Relaxed structures: RbH

In RbH, a fraction x of the Rb atoms was replaced by K. Every composition used one cell of 8 atoms with 4 of these sites, and the atoms and the lattice relaxed.

RbH (Fm-3m), relaxed in PBE (SIESTA):
{"group": "Fm-3m", "cell": {"a": 6.068}, "sites": [["H", "4a", 0, 0, 0], ["Rb", "4b", 0, 0, 0.5]]}

KRb3H4 (Pm-3m), relaxed in PBE (SIESTA):
{"group": "Pm-3m", "cell": {"a": 5.987}, "sites": [["H", "1a", 0, 0, 0], ["H", "3c", 0, 0.5, 0.5], ["K", "1b", 0.5, 0.5, 0.5], ["Rb", "3d", 0, 0, 0.5]]}

K3RbH4 (Pm-3m), relaxed in PBE (SIESTA):
{"group": "Pm-3m", "cell": {"a": 5.806}, "sites": [["H", "1b", 0.5, 0.5, 0.5], ["H", "3d", 0, 0, 0.5], ["K", "3c", 0, 0.5, 0.5], ["Rb", "1a", 0, 0, 0]]}
